Relaxed structures: GeSi2O6

Biaxial strain was applied to GeSi2O6 in the (100) plane. Positive strain is tensile. Indices refer to the conventional cell of the ordered crystal (C222). On the hexagonal axes of the simpler crystal in which Si and Ge aren't told apart, (100) is of the type {11-20}. The atoms and the rest of the lattice relaxed, so that the only stress is the imposed one.

GeSi2O6 (C222), +1.2% biaxial strain in the (100) plane, relaxed in r2SCAN:
{"group": "C222", "cell": {"a": 5.058, "b": 9.124, "c": 5.717}, "sites": [["Ge", "2c", 0, 0.5, 0.5], ["O", "4g", 0, 0.2166, 0], ["O", "8l", 0.2036, 0.3932, 0.6731], ["Si", "4k", 0.25, 0.25, 0.8345]]}

GeSi2O6 (C222), +2.4% biaxial strain in the (100) plane, relaxed in r2SCAN:
{"group": "C222", "cell": {"a": 4.998, "b": 9.232, "c": 5.785}, "sites": [["Ge", "2c", 0, 0.5, 0.5], ["O", "4g", 0, 0.2156, 0], ["O", "8l", 0.201, 0.3916, 0.6728], ["Si", "4k", 0.25, 0.25, 0.8332]]}

GeSi2O6 (C222), +3.6% biaxial strain in the (100) plane, relaxed in r2SCAN:
{"group": "C222", "cell": {"a": 4.939, "b": 9.34, "c": 5.853}, "sites": [["Ge", "2c", 0, 0.5, 0.5], ["O", "4g", 0, 0.2145, 0], ["O", "8l", 0.198, 0.3902, 0.6728], ["Si", "4k", 0.25, 0.25, 0.832]]}

GeSi2O6 (C222), +3.6% biaxial strain in the (100) plane, other dimensions held, relaxed in r2SCAN:
{"group": "C222", "cell": {"a": 5.118, "b": 9.34, "c": 5.853}, "sites": [["Ge", "2c", 0, 0.5, 0.5], ["O", "4g", 0, 0.2184, 0], ["O", "8l", 0.1936, 0.39, 0.6741], ["Si", "4k", 0.25, 0.25, 0.8351]]}
